Relaxed structures: BiFeO3

A uniaxial stress strained BiFeO3 along [1-100]. Positive strain is tensile. The atoms and the rest of the lattice relaxed, so that the only stress is the imposed one.

BiFeO3 (R3c), -1% uniaxial strain along [1-100], spin-polarized, relaxed in PBEsol (VASP):
{"group": "Cc", "cell": {"a": 9.508, "b": 5.582, "c": 5.571, "beta": 125.2}, "sites": [["Bi", "4a", 0.245, 0.2497, 0.4867], ["Fe", "4a", 0.4714, 0.2507, 0.168], ["O", "4a", 0.212, 0.3234, 0.8586], ["O", "4a", 0.4116, 0.0216, 0.3565], ["O", "4a", 0.4869, 0.4521, 0.8611]]}

BiFeO3 (R3c), -2% uniaxial strain along [1-100], spin-polarized, relaxed in PBEsol (VASP):
{"group": "Cc", "cell": {"a": 9.413, "b": 5.616, "c": 5.579, "beta": 125.14}, "sites": [["Bi", "4a", 0.2448, 0.2495, 0.4871], ["Fe", "4a", 0.4701, 0.2513, 0.1676], ["O", "4a", 0.2122, 0.3236, 0.8585], ["O", "4a", 0.4114, 0.0195, 0.3544], ["O", "4a", 0.4885, 0.4538, 0.8632]]}

BiFeO3 (R3c), -3% uniaxial strain along [1-100], spin-polarized, relaxed in PBEsol (VASP):
10
Lattice="-1.5017 -4.5581 -2.8247 3.1567 -4.6087 0.0006 -1.5013 -4.5586 2.8253" pbc="T T T"
O 0.172 -7.511 -2.408
O 1.158 -5.204 -1.16
O -1.406 -5.207 -0.415
Fe 0.086 -10.673 0.011
Bi 0.068 -6.919 0.004
Fe 0.009 -3.81 -0.01
Bi -0.009 -0.057 -0.004
O -1.922 -7.459 1.161
O 2.045 -7.559 1.314
O 0.467 -5.254 1.513

BiFeO3 (R3c), -3% uniaxial strain along [1-100], other dimensions held, spin-polarized, relaxed in PBEsol (VASP):
{"group": "Cc", "cell": {"a": 9.316, "b": 5.545, "c": 5.504, "beta": 124.35}, "sites": [["Bi", "4a", 0.256, 0.2508, 0.5186], ["Fe", "4a", 0.0295, 0.2509, 0.8335], ["O", "4a", 0.0122, 0.4526, 0.1367], ["O", "4a", 0.0878, 0.019, 0.6425], ["O", "4a", 0.2876, 0.3237, 0.1379]]}
